Computed properties of Ni4Al3Sn (Im-3m)

Ni4Al3Sn was modelled from NiAl (Pm-3m) by replacing 25% of the Al by Sn in an ordered pattern.

Method
VASP relaxed the cell in PBEsol, with PBE PAW potentials (Al, Ni, Sn_d), a 450 eV cutoff, Gaussian smearing of 0.1 eV. A copy was also relaxed with the machine-learned potential PET-OMat-S.

Computing times, on virtual CPUs of a shared Intel Xeon server
Method | k-points | One run
PBEsol (VASP) | 9×9×9 | 48 s on 1 CPU
r2SCAN (VASP) | 9×9×9 | 2.8 min on 2 CPUs
PET-OMat-S | n/a | under 1 s on 1 CPU
One run is the wall time to compute the 8-atom cell from scratch, at fixed geometry with those k-points, plus any analysis of its bands, orbitals and charges, which differs between methods.

The properties listed below are for a state with no moment on Ni. The density of states is a broadened average over interpolated bands, and can be 20% or more from the value at the Fermi level itself.

Structure
data_Ni4Al3Sn
_symmetry_space_group_name_H-M 'Im-3m'
_symmetry_Int_Tables_number 229
_cell_length_a 5.87
_cell_length_b 5.87
_cell_length_c 5.87
_cell_angle_alpha 90
_cell_angle_beta 90
_cell_angle_gamma 90
loop_
_atom_site_label
_atom_site_fract_x
_atom_site_fract_y
_atom_site_fract_z
Sn1 0 0 0
Al1 0 0 0.5
Ni1 0.25 0.25 0.25

Properties
Property | PBEsol | PET-OMat-S
Formation energy (eV/atom) | −0.498 | −0.449
Volume per atom (Å³) | 12.64 | 12.99
Bulk modulus (GPa) | 167 | 149
Density of states at E_F (states/eV per atom) | 0.34 | n/a
Shear modulus (GPa) | 67 | 58
Debye temperature from elasticity (K) | 440 | 410
Highest phonon at Γ (cm⁻¹) | 318 | 307

It has no band gap in PBEsol.

Stability
At 0 K, PBEsol finds no imaginary vibration at the zone centre.